Relaxed structures: PtAu3Ag4

One point defect at a time was put into PtAu3Ag4: Ag vacancy (next to 6 Ag, 5 Au and 1 Pt); Pt vacancy. The perfect cell has 32 atoms. Its lattice was held, and the atoms relaxed.

PtAu3Ag4 (P-1), relaxed in r2SCAN:
{"group": "P-1", "cell": {"a": 2.889, "b": 4.953, "c": 9.937, "alpha": 104.29, "beta": 98.35, "gamma": 90.09}, "sites": [["Ag", "2i", 0.1272, 0.7912, 0.2484], ["Ag", "2i", 0.3738, 0.7144, 0.7542], ["Au", "1e", 0.5, 0.5, 0], ["Au", "2i", 0.2503, 0.2515, 0.5009], ["Pt", "1a", 0, 0, 0]]}

PtAu3Ag4 (P-1), relaxed in PBEsol:
{"group": "P-1", "cell": {"a": 2.854, "b": 4.904, "c": 9.836, "alpha": 104.25, "beta": 98.33, "gamma": 90.03}, "sites": [["Ag", "2i", 0.1276, 0.7907, 0.2486], ["Ag", "2i", 0.3734, 0.7142, 0.7537], ["Au", "1e", 0.5, 0.5, 0], ["Au", "2i", 0.2503, 0.2512, 0.5006], ["Pt", "1a", 0, 0, 0]]}

A neutral Ag vacancy (next to 6 Ag, 5 Au and 1 Pt) in PtAu3Ag4 (P-1), 32-atom cell, relaxed in r2SCAN:
31
Lattice="-1.2506 5.7817 4.7969 1.2467 5.7741 -4.7887 -8.5944 1.4439 -4.7741" pbc="T T T"
Ag -5.476 7.251 -7.347
Au -7.961 5.784 -7.17
Au -7.928 8.694 -7.188
Au -3.381 5.777 -5.967
Ag -6.122 8.684 -4.975
Ag -6.151 2.929 -4.891
Ag -6.152 5.749 -4.888
Pt -8.585 7.223 -4.779
Pt -8.581 10.109 -4.782
Ag -1.22 7.209 -4.603
Au -4.008 4.333 -3.575
Au -3.993 7.222 -3.585
Au -3.985 10.11 -3.586
Ag -6.725 7.204 -2.558
Ag -6.726 10.12 -2.558
Au -9.174 5.75 -2.4
Au -9.208 8.659 -2.372
Ag -1.881 2.882 -2.21
Ag -1.874 5.774 -2.199
Ag -1.866 8.658 -2.193
Au -4.643 2.909 -1.201
Au -4.647 5.761 -1.202
Au -4.629 8.665 -1.173
Ag -7.368 5.773 -0.186
Pt -0.014 2.889 -0.015
Pt -9.826 7.226 0.019
Ag -2.471 4.332 0.182
Ag -2.467 7.218 0.19
Ag -2.463 10.105 0.184
Au -5.243 7.223 1.207
Ag -3.115 5.772 2.599

A neutral Ag vacancy (next to 6 Ag, 5 Au and 1 Pt) in PtAu3Ag4 (P-1), 32-atom cell, relaxed in PBEsol:
31
Lattice="-1.2383 5.7098 4.7468 1.2381 5.7069 -4.7433 -8.5092 1.4257 -4.7238" pbc="T T T"
Ag -5.415 7.164 -7.28
Au -7.881 5.714 -7.097
Au -7.849 8.586 -7.113
Au -3.341 5.709 -5.908
Ag -6.078 2.887 -4.854
Ag -6.079 5.682 -4.854
Ag -6.052 8.575 -4.929
Pt -8.498 7.134 -4.73
Pt -8.495 9.987 -4.734
Ag -1.21 7.127 -4.555
Au -3.952 7.137 -3.55
Au -3.943 9.988 -3.553
Au -3.969 4.282 -3.539
Ag -6.654 7.111 -2.537
Ag -6.653 9.994 -2.538
Au -9.085 5.682 -2.371
Au -9.116 8.555 -2.349
Ag -1.864 2.851 -2.185
Ag -1.858 5.706 -2.176
Ag -1.847 8.557 -2.172
Au -4.595 2.872 -1.189
Au -4.596 5.691 -1.189
Au -4.579 8.559 -1.163
Ag -7.289 5.7 -0.186
Pt -0.007 2.854 -0.009
Pt -9.73 7.137 0.019
Ag -2.452 4.28 0.184
Ag -2.448 7.131 0.19
Ag -2.444 9.986 0.183
Au -5.191 7.133 1.195
Ag -3.088 5.703 2.573

A neutral Pt vacancy in PtAu3Ag4 (P-1), 32-atom cell, relaxed in r2SCAN:
{"group": "P-1", "cell": {"a": 7.604, "b": 7.616, "c": 9.937, "alpha": 92.88, "beta": 105.73, "gamma": 98.79}, "sites": [["Ag", "2i", 0.0449, 0.2321, 0.2392], ["Ag", "2i", 0.0745, 0.137, 0.7539], ["Ag", "2i", 0.1765, 0.6133, 0.2477], ["Ag", "2i", 0.2012, 0.5136, 0.7535], ["Ag", "2i", 0.2945, 0.9836, 0.2404], ["Ag", "2i", 0.3234, 0.8876, 0.752], ["Ag", "2i", 0.424, 0.3609, 0.2473], ["Ag", "2i", 0.4501, 0.2637, 0.7532], ["Au", "2i", 0.062, 0.6875, 0.5], ["Au", "2i", 0.1211, 0.3695, 0.9988], ["Au", "2i", 0.1868, 0.0626, 0.4968], ["Au", "2i", 0.3116, 0.4365, 0.4986], ["Au", "2i", 0.3686, 0.1207, 0.9994], ["Au", "2i", 0.4384, 0.8134, 0.5011], ["Pt", "1e", 0.5, 0.5, 0], ["Pt", "2i", 0.2529, 0.7471, 0]]}

A neutral Pt vacancy in PtAu3Ag4 (P-1), 32-atom cell, relaxed in PBEsol:
{"group": "P-1", "cell": {"a": 7.523, "b": 7.528, "c": 9.836, "alpha": 92.9, "beta": 105.69, "gamma": 98.67}, "sites": [["Ag", "2i", 0.0459, 0.2329, 0.2403], ["Ag", "2i", 0.0741, 0.1369, 0.7539], ["Ag", "2i", 0.1768, 0.6133, 0.2478], ["Ag", "2i", 0.2006, 0.5132, 0.7533], ["Ag", "2i", 0.2959, 0.9843, 0.2416], ["Ag", "2i", 0.3231, 0.8874, 0.7519], ["Ag", "2i", 0.4247, 0.3612, 0.2477], ["Ag", "2i", 0.4496, 0.2633, 0.7531], ["Au", "2i", 0.0621, 0.6876, 0.5002], ["Au", "2i", 0.1213, 0.3695, 0.9992], ["Au", "2i", 0.1868, 0.0626, 0.4973], ["Au", "2i", 0.3116, 0.4366, 0.4988], ["Au", "2i", 0.3689, 0.121, 0.9996], ["Au", "2i", 0.4382, 0.8133, 0.5007], ["Pt", "1e", 0.5, 0.5, 0], ["Pt", "2i", 0.2525, 0.7476, 0]]}
